Relaxed structures: SnS

Films of SnS with (010) faces were cut to different thicknesses. Each has the bulk's composition, and bare surfaces. The in-plane lattice was held at the bulk's, and all atoms relaxed.

SnS (Pnma), relaxed in PBEsol (VASP):
{"group": "Pnma", "cell": {"a": 11.138, "b": 3.988, "c": 4.229}, "sites": [["S", "4c", 0.1474, 0.75, 0.5217], ["Sn", "4c", 0.1191, 0.25, 0.1064]]}

The (010) surface of SnS (Pnma), 4.0 Å film, relaxed in PBEsol (VASP):
8
Lattice="4.2289 0 0 0 11.1376 0 0 0 15.0086" pbc="T T F"
S 2.114 1.639 6.532
S 0 7.207 6.532
Sn 2.114 4.166 6.876
Sn 0 9.735 6.876
Sn 0 1.402 8.133
Sn 2.114 6.971 8.133
S 0 3.93 8.476
S 2.114 9.499 8.476

The (010) surface of SnS (Pnma), 6.0 Å film, relaxed in PBEsol (VASP):
12
Lattice="4.2289 0 0 0 11.1376 0 0 0 17.0172" pbc="T T F"
S 2.115 1.687 6.662
Sn 2.115 4.107 6.662
S 0 7.255 6.662
Sn 4.228 9.676 6.662
Sn 0.003 1.394 8.509
S 0 4.036 8.509
Sn 2.111 6.963 8.509
S 2.114 9.605 8.509
S 2.115 1.687 10.355
Sn 2.115 4.107 10.355
S 0 7.255 10.355
Sn 4.228 9.676 10.355

The (010) surface of SnS (Pnma), 8.0 Å film, relaxed in PBEsol (VASP):
16
Lattice="4.2289 0 0 0 11.1376 0 0 0 19.0258" pbc="T T F"
S 2.115 1.566 6.559
S 0 7.135 6.559
Sn 2.115 4.064 6.794
Sn 0 9.633 6.794
Sn 0 1.315 8.236
Sn 2.114 6.883 8.236
S 0 3.904 8.478
S 2.114 9.473 8.478
S 2.115 1.665 10.548
S 0 7.233 10.548
Sn 2.115 4.254 10.79
Sn 0 9.823 10.79
Sn 0 1.505 12.231
Sn 2.114 7.073 12.231
S 0 4.003 12.467
S 2.114 9.572 12.467

The (010) surface of SnS (Pnma), 10.0 Å film, relaxed in PBEsol (VASP):
20
Lattice="4.2289 0 0 0 11.1376 0 0 0 21.0343" pbc="T T F"
S 2.177 1.644 6.667
Sn 2.203 4.112 6.725
S 4.167 7.212 6.667
Sn 4.14 9.681 6.725
Sn 0.211 1.371 8.426
Sn 1.904 6.94 8.426
S 0.038 4.002 8.483
S 2.076 9.57 8.483
S 2.12 1.696 10.517
Sn 2.297 4.203 10.517
S 4.223 7.265 10.517
Sn 4.047 9.771 10.517
Sn 0.211 1.371 12.608
S 0.038 4.002 12.551
Sn 1.904 6.94 12.608
S 2.076 9.57 12.551
Sn 2.203 4.112 14.309
Sn 4.14 9.681 14.309
S 2.177 1.644 14.368
S 4.167 7.212 14.368
